Relaxed structures: Ca4CdSn2

Superlattices of Ca4CdSn2 and Ca4CdPb2 were built with (0001) interfaces. Each has n planes of Sn and then n of Pb, and n was varied. Indices refer to the conventional cell of the ordered crystal (R-3m). Each stands free: its atoms and lattice relaxed, so the two kinds of layer share one in-plane lattice. The two pure crystals are given unstrained, in the same structure.

Ca4CdSn2 (R-3m), relaxed in WC (SIESTA):
{"group": "R-3m", "cell": {"a": 5.326, "c": 25.935}, "sites": [["Ca", "6c", 0, 0, 0.1258], ["Ca", "6c", 0, 0, 0.3766], ["Cd", "3a", 0, 0, 0], ["Sn", "6c", 0, 0, 0.2495]]}

Ca4CdSnPb (R3m), 1 + 1 superlattice, relaxed in PBEsol (VASP):
{"group": "R3m", "cell": {"a": 5.344, "c": 26.094}, "sites": [["Ca", "3a", 0, 0, 0.1245], ["Ca", "3a", 0, 0, 0.377], ["Ca", "3a", 0, 0, 0.625], ["Ca", "3a", 0, 0, 0.8737], ["Cd", "3a", 0, 0, 0.9996], ["Pb", "3a", 0, 0, 0.2495], ["Sn", "3a", 0, 0, 0.7507]]}

Ca4CdSnPb (R3m), 1 + 1 superlattice, relaxed in WC (SIESTA):
{"group": "R3m", "cell": {"a": 5.349, "c": 26.066}, "sites": [["Ca", "3a", 0, 0, 0.1246], ["Ca", "3a", 0, 0, 0.3773], ["Ca", "3a", 0, 0, 0.6248], ["Ca", "3a", 0, 0, 0.8736], ["Cd", "3a", 0, 0, 0.9995], ["Pb", "3a", 0, 0, 0.2493], ["Sn", "3a", 0, 0, 0.751]]}

Ca4CdSnPb (R-3m), 2 + 2 superlattice, relaxed in PBEsol (VASP):
{"group": "R-3m", "cell": {"a": 5.346, "c": 52.161}, "sites": [["Ca", "6c", 0, 0, 0.0622], ["Ca", "6c", 0, 0, 0.188], ["Ca", "6c", 0, 0, 0.312], ["Ca", "6c", 0, 0, 0.4368], ["Cd", "3a", 0, 0, 0], ["Cd", "3b", 0, 0, 0.5], ["Pb", "6c", 0, 0, 0.1243], ["Sn", "6c", 0, 0, 0.375]]}

Ca4CdSnPb (R-3m), 2 + 2 superlattice, relaxed in WC (SIESTA):
{"group": "R-3m", "cell": {"a": 5.351, "c": 52.124}, "sites": [["Ca", "6c", 0, 0, 0.0622], ["Ca", "6c", 0, 0, 0.188], ["Ca", "6c", 0, 0, 0.3119], ["Ca", "6c", 0, 0, 0.4368], ["Cd", "3a", 0, 0, 0], ["Cd", "3b", 0, 0, 0.5], ["Pb", "6c", 0, 0, 0.1242], ["Sn", "6c", 0, 0, 0.3751]]}

Ca4CdPb2 (R-3m), relaxed in r2SCAN (VASP):
{"group": "R-3m", "cell": {"a": 5.426, "c": 26.534}, "sites": [["Ca", "6c", 0, 0, 0.1247], ["Ca", "6c", 0, 0, 0.3752], ["Cd", "3a", 0, 0, 0], ["Pb", "6c", 0, 0, 0.2481]]}

Ca4CdPb2 (R-3m), relaxed in WC (SIESTA):
{"group": "R-3m", "cell": {"a": 5.374, "c": 26.216}, "sites": [["Ca", "6c", 0, 0, 0.1251], ["Ca", "6c", 0, 0, 0.3758], ["Cd", "3a", 0, 0, 0], ["Pb", "6c", 0, 0, 0.2487]]}
